Relaxed structures: InAlSb2

In InAlSb2, one In atom in 12 (site 3 of 3) was replaced by Ga or Sn. All runs used one cell of 48 atoms, in which the atoms and the lattice relaxed.

InAlSb2 (Pm), relaxed in HISS (our DFT code):
{"group": "Pm", "cell": {"a": 7.74, "b": 4.467, "c": 10.939, "beta": 90.01}, "sites": [["Al", "1a", 0.3372, 0, 0.3282], ["Al", "1a", 0.6621, 0, 0.672], ["Al", "1b", 0.4999, 0.5, 0.0002], ["In", "1a", 0.0013, 0, 0.9998], ["In", "1b", 0.172, 0.5, 0.6611], ["In", "1b", 0.829, 0.5, 0.339], ["Sb", "1a", 0.346, 0, 0.0832], ["Sb", "1a", 0.6521, 0, 0.4282], ["Sb", "1a", 0.9906, 0, 0.7436], ["Sb", "1b", 0.1792, 0.5, 0.4048], ["Sb", "1b", 0.5094, 0.5, 0.7562], ["Sb", "1b", 0.8212, 0.5, 0.0837]]}

InAlSb2 (Pm), relaxed in HSE06 (VASP):
{"group": "Pm", "cell": {"a": 7.777, "b": 4.486, "c": 10.997, "beta": 90.0}, "sites": [["Al", "1a", 0.3377, 0, 0.6721], ["Al", "1a", 0.6615, 0, 0.3277], ["Al", "1b", 0.5001, 0.5, 0.9998], ["In", "1a", 0.0014, 0, 0.0004], ["In", "1b", 0.1719, 0.5, 0.3394], ["In", "1b", 0.829, 0.5, 0.6607], ["Sb", "1a", 0.3467, 0, 0.9167], ["Sb", "1a", 0.6515, 0, 0.5712], ["Sb", "1a", 0.9899, 0, 0.2567], ["Sb", "1b", 0.18, 0.5, 0.5958], ["Sb", "1b", 0.5095, 0.5, 0.2434], ["Sb", "1b", 0.8208, 0.5, 0.9162]]}

Ga substituting for In (site 3 of 3) in InAlSb2 (Pm), 1 in 12, relaxed in r2SCAN (our DFT code):
48
Lattice="7.7659 -8.9673 0.0044 7.7659 8.9673 0.0044 -7.7596 0 10.9793" pbc="T T T"
In 7.758 -4.483 0.008
Al 11.667 -2.242 0.026
In 7.758 -0.001 0.008
In 7.74 4.504 0.042
In 7.74 8.947 0.042
Sb 3.806 -2.242 2.676
Sb 3.796 2.215 2.67
Sb 11.562 2.269 2.674
Sb 3.935 6.725 2.717
Sb 7.87 -4.488 2.825
Sb 7.87 0.004 2.825
Sb 0.007 -0.099 2.87
Sb 7.773 4.583 2.874
Al 2.591 -4.463 3.607
Al 2.591 -0.02 3.607
Al 10.434 -0.006 3.598
Al 2.668 4.49 3.593
In 6.431 -6.737 3.729
In 6.436 -2.242 3.731
In 6.431 2.253 3.729
Ga 6.437 6.725 3.73
Sb 2.708 -4.488 6.281
Sb 2.708 0.004 6.281
Sb 10.481 0.004 6.271
Sb 2.715 4.48 6.267
Sb -1.389 -2.242 6.411
Sb -1.398 2.245 6.545
Sb 6.368 2.239 6.55
Sb 6.368 -2.242 6.552
In 1.32 -2.242 7.245
In 1.336 6.725 7.249
In 1.328 -6.732 7.271
Al -2.606 -0.017 7.347
In 1.328 2.249 7.271
Al 5.146 -4.483 7.389
Al 5.146 0 7.389
Al 5.16 4.501 7.351
Sb -2.678 -4.47 10.042
Sb -2.678 -0.014 10.042
Sb 1.39 -6.744 10.084
Sb 1.408 -2.242 10.066
Sb 5.074 0.004 10.075
Sb 1.39 2.261 10.084
Sb -2.692 4.48 10.07
Sb 1.398 6.725 10.06
Al -3.876 -2.242 10.976
Al -3.873 2.226 10.97
Al 3.893 2.257 10.975

Ga substituting for In (site 3 of 3) in InAlSb2 (Pm), 1 in 12, relaxed in PBEsol (our DFT code):
48
Lattice="7.7249 -8.9323 0.009 7.7249 8.9323 0.009 -7.7122 0 10.9277" pbc="T T T"
In 7.717 -4.465 0.012
Al 11.606 -2.233 0.035
In 7.717 -0.001 0.012
In 7.701 4.487 0.047
In 7.701 8.911 0.047
Sb 3.786 -2.233 2.67
Sb 3.777 2.206 2.662
Sb 11.502 2.26 2.671
Sb 3.915 6.699 2.71
Sb 7.824 -4.47 2.816
Sb 7.824 0.004 2.816
Sb 0.003 -0.098 2.855
Sb 7.728 4.564 2.864
Al 2.577 -4.447 3.593
Al 2.577 -0.019 3.593
Al 10.379 -0.006 3.586
Al 2.654 4.473 3.577
In 6.396 -6.71 3.718
In 6.402 -2.233 3.72
In 6.396 2.244 3.718
Ga 6.403 6.699 3.717
Sb 2.703 4.461 6.242
Sb 2.697 -4.471 6.257
Sb 2.697 0.005 6.257
Sb 10.428 0.005 6.251
Sb -1.375 -2.233 6.381
Sb 6.341 -2.233 6.526
Sb -1.385 2.235 6.515
Sb 6.34 2.231 6.524
In 1.326 -6.706 7.241
In 1.319 -2.233 7.214
In 1.326 2.24 7.241
In 1.336 6.699 7.217
Al -2.585 -0.019 7.315
Al 5.14 4.485 7.324
Al 5.125 -4.466 7.362
Al 5.125 0 7.362
Sb 1.387 -6.718 10.04
Sb -2.655 -4.452 9.999
Sb 1.405 -2.233 10.021
Sb -2.655 -0.014 9.999
Sb 5.056 0.003 10.037
Sb 1.387 2.252 10.04
Sb -2.669 4.463 10.028
Sb 1.396 6.699 10.015
Al -3.846 -2.233 10.929
Al -3.843 2.218 10.921
Al 3.882 2.249 10.93

Ga substituting for In (site 3 of 3) in InAlSb2 (Pm), 1 in 12, relaxed in HISS (our DFT code):
48
Lattice="7.7188 -8.9108 0.0008 7.7188 8.9108 0.0008 -7.7177 0 10.9107" pbc="T T T"
In 7.712 -4.455 0.004
Al 11.596 -2.228 0.019
In 7.712 -0.001 0.004
In 7.695 4.475 0.036
In 7.695 8.891 0.036
Sb 3.786 -2.228 2.661
Sb 3.776 2.202 2.655
Sb 11.495 2.253 2.656
Sb 3.909 6.683 2.701
Sb 7.814 -4.459 2.8
Sb 0.003 -0.096 2.845
Sb 7.814 0.004 2.8
Sb 7.722 4.551 2.845
Al 2.572 -4.436 3.586
Al 2.572 -0.019 3.586
Al 10.364 -0.006 3.574
Al 2.646 4.461 3.573
In 6.392 -6.695 3.695
In 6.397 -2.228 3.697
In 6.392 2.239 3.695
Ga 6.398 6.683 3.697
Sb 2.68 -4.459 6.248
Sb 2.68 0.004 6.248
Sb 10.405 0.003 6.236
Sb 2.686 4.452 6.235
Sb -1.377 -2.228 6.365
Sb 6.334 -2.228 6.495
Sb -1.385 2.231 6.492
Sb 6.333 2.225 6.493
In 1.314 -6.69 7.226
In 1.307 -2.228 7.202
In 1.314 2.234 7.226
In 1.322 6.683 7.207
Al 5.114 -4.455 7.332
Al -2.591 -0.016 7.297
Al 5.114 0 7.332
Al 5.128 4.472 7.297
Sb 1.372 -6.701 10.018
Sb -2.66 -4.442 9.979
Sb 1.389 -2.228 10.001
Sb -2.66 -0.013 9.979
Sb 5.045 0.003 10.006
Sb 1.372 2.246 10.018
Sb -2.674 4.452 10.005
Sb 1.38 6.683 9.997
Al -3.856 -2.228 10.905
Al -3.854 2.213 10.9
Al 3.864 2.242 10.901

Ga substituting for In (site 3 of 3) in InAlSb2 (Pm), 1 in 12, relaxed in HSE06 (VASP):
48
Lattice="7.7556 -8.9501 0.0019 7.7556 8.9501 0.0019 -7.753 0 10.9679" pbc="T T T"
In 7.748 -4.474 0.007
Al 11.65 -2.238 0.02
In 7.748 -0.001 0.007
In 7.732 4.494 0.039
In 7.732 8.931 0.039
Sb 3.803 -2.238 2.671
Sb 3.793 2.212 2.666
Sb 11.549 2.263 2.668
Sb 3.926 6.713 2.711
Sb 7.857 -4.479 2.819
Sb 7.857 0.004 2.819
Sb 0.008 -0.095 2.863
Sb 7.764 4.57 2.865
Al 2.588 -4.456 3.603
Al 2.588 -0.019 3.603
Al 10.417 -0.006 3.592
Al 2.662 4.481 3.59
In 6.422 -6.724 3.72
In 6.428 -2.238 3.722
In 6.422 2.249 3.72
Ga 6.428 6.713 3.721
Sb 2.699 -4.478 6.275
Sb 2.699 0.003 6.275
Sb 10.461 0.003 6.264
Sb 2.705 4.472 6.262
Sb -1.388 -2.238 6.405
Sb 6.36 -2.238 6.537
Sb -1.397 2.24 6.533
Sb 6.359 2.235 6.535
In 1.315 -2.238 7.239
In 1.33 6.713 7.243
In 1.323 -6.719 7.261
Al -2.605 -0.017 7.339
In 1.323 2.244 7.261
Al 5.15 4.492 7.341
Al 5.136 -4.475 7.376
Al 5.136 0 7.376
Sb -2.676 -4.462 10.031
Sb -2.676 -0.013 10.031
Sb 1.391 6.713 10.049
Sb 1.383 -6.73 10.07
Sb 1.4 -2.238 10.054
Sb 5.066 0.004 10.06
Sb 1.383 2.255 10.07
Sb -2.689 4.471 10.058
Al -3.875 -2.238 10.963
Al -3.873 2.223 10.957
Al 3.883 2.252 10.959

Sn substituting for In (site 3 of 3) in InAlSb2 (Pm), 1 in 12, relaxed in r2SCAN (our DFT code):
48
Lattice="7.823 -9.0078 0.003 7.823 9.0078 0.003 -7.8186 0 11.0175" pbc="T T T"
In 7.811 -4.507 0.005
In 7.811 0.003 0.005
Sb 3.849 -2.252 2.68
Sb 11.602 -2.252 2.675
Sb 3.827 2.243 2.681
Sb 11.65 2.261 2.684
Sb 7.911 -4.508 2.831
Sb 0.11 0.035 2.825
Sb 7.911 0.004 2.831
Sb 7.933 4.469 2.828
Al 2.673 -4.49 3.621
Al 2.673 -0.014 3.621
Al 10.461 0.023 3.619
Al 2.638 4.481 3.616
In 6.488 -2.252 3.743
Sn 6.481 6.756 3.731
In 6.46 -6.739 3.752
In 6.46 2.235 3.752
Sb 2.742 -4.51 6.297
Sb 2.742 0.006 6.297
Sb 10.554 -0.002 6.295
Sb 2.731 4.506 6.292
Sb -1.398 -2.252 6.606
Sb 6.412 -2.252 6.577
Sb 6.416 2.248 6.582
Sb -1.407 2.256 6.579
In 1.341 -6.758 7.281
In 1.369 -2.252 7.28
In 1.341 2.254 7.281
In 1.335 6.756 7.274
Al 5.186 -4.501 7.413
Al -2.65 0.015 7.402
Al 5.186 -0.003 7.413
Al 5.173 4.489 7.405
Sb 1.404 -6.759 10.101
Sb -2.705 -4.5 10.098
Sb 1.403 -2.252 10.101
Sb -2.705 -0.004 10.098
Sb 5.108 0.004 10.109
Sb 1.404 2.256 10.101
Sb -2.715 4.5 10.106
Sb 1.413 6.756 10.095
Al -3.906 -2.252 11.012
Al 3.911 -2.252 11.002
In 7.81 -0.008 11.009
Al -3.913 2.243 11.013
Al 3.91 2.261 11.016
In -0.013 4.512 11.006

Sn substituting for In (site 3 of 3) in InAlSb2 (Pm), 1 in 12, relaxed in PBEsol (our DFT code):
48
Lattice="7.7817 -8.9817 0.0146 7.7817 8.9817 0.0146 -7.7611 0 10.9564" pbc="T T T"
In 7.772 -4.495 0.017
In 7.772 0.004 0.017
Sb 3.832 -2.245 2.673
Sb 11.559 -2.245 2.684
Sb 3.808 2.23 2.671
Sb 11.59 2.26 2.685
Sb 7.873 -4.489 2.83
Sb 0.099 0.04 2.816
Sb 7.873 -0.001 2.83
Sb 7.88 4.451 2.831
Al 2.658 -4.473 3.61
Al 2.658 -0.017 3.61
Al 10.417 0.025 3.619
Al 2.635 4.465 3.604
In 6.423 -6.709 3.747
In 6.455 -2.245 3.737
In 6.423 2.219 3.747
Sn 6.455 6.736 3.724
Sb 2.732 -4.5 6.278
Sb 2.732 0.01 6.278
Sb 10.505 -0.003 6.286
Sb 2.723 4.494 6.271
Sb -1.385 2.252 6.546
Sb -1.371 -2.245 6.566
Sb 6.389 -2.245 6.554
Sb 6.397 2.239 6.561
In 1.337 6.736 7.244
In 1.345 -6.741 7.253
In 1.379 -2.245 7.251
In 1.345 2.25 7.253
Al 5.169 -4.487 7.388
Al -2.623 0.016 7.36
Al 5.169 -0.003 7.388
Al 5.159 4.475 7.375
Sb -2.67 -4.483 10.046
Sb -2.67 -0.008 10.046
Sb 1.41 -6.743 10.06
Sb 1.41 -2.245 10.061
Sb 5.097 0.006 10.072
Sb 1.41 2.252 10.06
Sb -2.685 4.485 10.057
Sb 1.421 6.736 10.051
Al -3.865 -2.245 10.954
Al 3.913 -2.245 10.955
In 7.783 -0.012 10.972
Al -3.872 2.232 10.951
Al 3.91 2.258 10.966
In 0.001 4.503 10.957

Sn substituting for In (site 3 of 3) in InAlSb2 (Pm), 1 in 12, relaxed in HSE06 (VASP):
48
Lattice="7.8129 -8.9918 0.0004 7.8129 8.9918 0.0004 -7.8124 0 11.0109" pbc="T T T"
In 7.803 -4.499 0.003
In 7.803 0.003 0.003
Sb 3.845 -2.248 2.676
Sb 11.597 -2.248 2.673
Sb 3.822 2.237 2.677
Sb 11.635 2.259 2.677
Sb 7.9 -4.5 2.825
Sb 0.103 0.031 2.822
Sb 7.9 0.004 2.825
Sb 7.916 4.465 2.822
Al 2.666 -4.48 3.62
Al 2.666 -0.016 3.62
Al 10.449 0.024 3.615
Al 2.636 4.472 3.615
In 6.45 -6.726 3.746
In 6.481 -2.248 3.736
In 6.45 2.23 3.746
Sn 6.474 6.744 3.725
Sb 2.731 -4.503 6.295
Sb 2.731 0.007 6.295
Sb 10.534 -0.002 6.29
Sb 2.721 4.498 6.29
Sb -1.399 -2.248 6.59
Sb 6.403 -2.248 6.564
Sb 6.406 2.243 6.57
Sb -1.407 2.253 6.57
In 1.334 -6.746 7.278
In 1.364 -2.248 7.275
In 1.334 2.25 7.278
In 1.329 6.744 7.27
Al 5.175 -4.492 7.404
Al -2.651 0.016 7.395
Al 5.175 -0.003 7.404
Al 5.162 4.48 7.395
Sb 1.397 -6.748 10.094
Sb -2.701 -4.491 10.089
Sb 1.397 -2.248 10.093
Sb -2.701 -0.005 10.089
Sb 5.101 0.005 10.098
Sb 1.397 2.252 10.094
Sb -2.712 4.491 10.097
Sb 1.406 6.744 10.087
Al -3.904 -2.248 11.003
Al 3.905 -2.248 10.99
In 7.797 -0.009 10.997
Al -3.911 2.238 11.003
Al 3.902 2.258 11.004
In -0.016 4.505 10.997
